Computed properties of Ba2Mg4SbAsBi2 (Cm)

This crystal was derived from BaMg2SbBi (P3m1) by replacing 50% of the Sb by As in an ordered pattern.

Structure relaxed by HSE06 in the program VASP. Relaxed separately: r2SCAN (VASP) and the machine-learned potential PET-OMat-S.

Computing times, on virtual CPUs of a shared Intel Xeon server
Method | k-points | One run
HSE06 (VASP) | 3×3×3 | not given
r2SCAN (VASP) | 5×5×5 | not given
GLLB-SC (GPAW) | 5×5×5 | 10 min on 4 CPUs
r2SCANh (VASP) | 3×3×3 | not given
PET-OMat-S | n/a | under 1 s on 1 CPU
One run is the wall time to compute the 10-atom cell from scratch, at fixed geometry with those k-points, plus any analysis of its bands, orbitals and charges, which differs between methods. Semilocal runs correct the energies, forces and stresses of HSE06 (VASP) for a coarse k-mesh, and a single run's time leaves them out.

Spin-orbit coupling is left out of the properties listed below, though the crystal holds Bi and Sb. The HSE06 k-mesh is coarse, which can put its gap about 0.05 eV off.

The crystal is monoclinic, Cm (No. 8), with a = 18.200 Å, b = 4.755 Å, c = 8.229 Å, β = 116.8°. Its sites are Mg 2a (0.1836, 0, 0.505), 2a (0.6830, 0, 0.029), 2a (0.8029, 0, 0.472), 2a (0.3080, 0, 0.973); As 2a (0.6349, 0, 0.302); Sb 2a (0.1318, 0, 0.798); Ba 2a (0.0032, 0, 0.009), 2a (0.5026, 0, 0.496); Bi 2a (0.3658, 0, 0.697), 2a (0.8646, 0, 0.200).

Property | Method and value
Band gap (eV) | HSE06 gives 1.20, r2SCAN gives 1.02
Formation energy (eV/atom) | HSE06 gives −0.873, r2SCAN gives −0.906, PET-OMat-S gives −0.698
Volume per atom (Å³) | HSE06 gives 31.78, r2SCAN gives 31.90, PET-OMat-S gives 32.69
Bulk modulus (GPa) | PET-OMat-S gives 36

In HSE06 the gap is indirect; the valence edge is mainly Bi p. GAM typically makes a semiconductor's gap 0.7 eV too narrow. GAM in the program VASP disagrees on the band gap, giving 0.27 eV. Local-orbital LDA in the program GPAW disagrees on the band gap, giving 0.55 eV.

At 0 K, PBEsol in the program VASP finds no imaginary vibration at the zone centre. Its HSE06 energy of mixing from BaMg2SbBi and BaMg2AsBi in the P3m1 structure is +3 meV/atom.